Relaxed structures: SrZn2O3

In SrZn2O3, every Zn atom was replaced by Mg, Ca or Cd. Each began in the structure of SrZn2O3, and the atoms and the lattice relaxed within its symmetry.

SrZn2O3 (Immm), relaxed in r2SCAN+D4:
{"group": "Immm", "cell": {"a": 3.309, "b": 4.25, "c": 10.412}, "sites": [["O", "2c", 0, 0, 0.5], ["O", "4j", 0, 0.5, 0.3017], ["Sr", "2a", 0, 0, 0], ["Zn", "4i", 0, 0, 0.312]]}

SrMg2O3 (Immm), relaxed in r2SCAN:
{"group": "Immm", "cell": {"a": 3.354, "b": 4.139, "c": 10.55}, "sites": [["Mg", "4i", 0, 0, 0.3104], ["O", "2c", 0, 0, 0.5], ["O", "4j", 0, 0.5, 0.2986], ["Sr", "2a", 0, 0, 0]]}

SrMg2O3 (Immm), relaxed in r2SCAN+D4:
{"group": "Immm", "cell": {"a": 3.345, "b": 4.131, "c": 10.527}, "sites": [["Mg", "4i", 0, 0, 0.3105], ["O", "2c", 0, 0, 0.5], ["O", "4j", 0, 0.5, 0.2988], ["Sr", "2a", 0, 0, 0]]}

SrCa2O3 (Immm), unstable to distortion according to a learned potential, relaxed in PBEsol:
{"group": "Immm", "cell": {"a": 3.458, "b": 4.608, "c": 11.678}, "sites": [["Ca", "4i", 0, 0, 0.3133], ["O", "2c", 0, 0, 0.5], ["O", "4j", 0, 0.5, 0.3172], ["Sr", "2a", 0, 0, 0]]}

SrCa2O3 (Immm), unstable to distortion according to a learned potential, relaxed in r2SCAN+D4:
{"group": "Immm", "cell": {"a": 3.47, "b": 4.624, "c": 11.736}, "sites": [["Ca", "4i", 0, 0, 0.3134], ["O", "2c", 0, 0, 0.5], ["O", "4j", 0, 0.5, 0.3171], ["Sr", "2a", 0, 0, 0]]}

SrCd2O3 (Immm), unstable to distortion according to a learned potential, relaxed in PBEsol:
{"group": "Immm", "cell": {"a": 3.38, "b": 4.564, "c": 11.445}, "sites": [["Cd", "4i", 0, 0, 0.3127], ["O", "2c", 0, 0, 0.5], ["O", "4j", 0, 0.5, 0.3227], ["Sr", "2a", 0, 0, 0]]}

SrCd2O3 (Immm), unstable to distortion according to a learned potential, relaxed in r2SCAN+D4:
{"group": "Immm", "cell": {"a": 3.38, "b": 4.56, "c": 11.516}, "sites": [["Cd", "4i", 0, 0, 0.3132], ["O", "2c", 0, 0, 0.5], ["O", "4j", 0, 0.5, 0.3219], ["Sr", "2a", 0, 0, 0]]}

SrCd2O3 (Immm), held on the lattice of SrZn2O3, relaxed in r2SCAN:
{"group": "Immm", "cell": {"a": 3.322, "b": 4.261, "c": 10.432}, "sites": [["Cd", "4i", 0, 0, 0.3067], ["O", "2c", 0, 0, 0.5], ["O", "4j", 0, 0.5, 0.3282], ["Sr", "2a", 0, 0, 0]]}

SrCd2O3 (Immm), held on the lattice of SrZn2O3, relaxed in PBEsol:
{"group": "Immm", "cell": {"a": 3.304, "b": 4.255, "c": 10.396}, "sites": [["Cd", "4i", 0, 0, 0.3064], ["O", "2c", 0, 0, 0.5], ["O", "4j", 0, 0.5, 0.3296], ["Sr", "2a", 0, 0, 0]]}

SrCd2O3 (Immm), held on the lattice of SrZn2O3, relaxed in r2SCAN+D4:
{"group": "Immm", "cell": {"a": 3.309, "b": 4.249, "c": 10.412}, "sites": [["Cd", "4i", 0, 0, 0.3067], ["O", "2c", 0, 0, 0.5], ["O", "4j", 0, 0.5, 0.3285], ["Sr", "2a", 0, 0, 0]]}
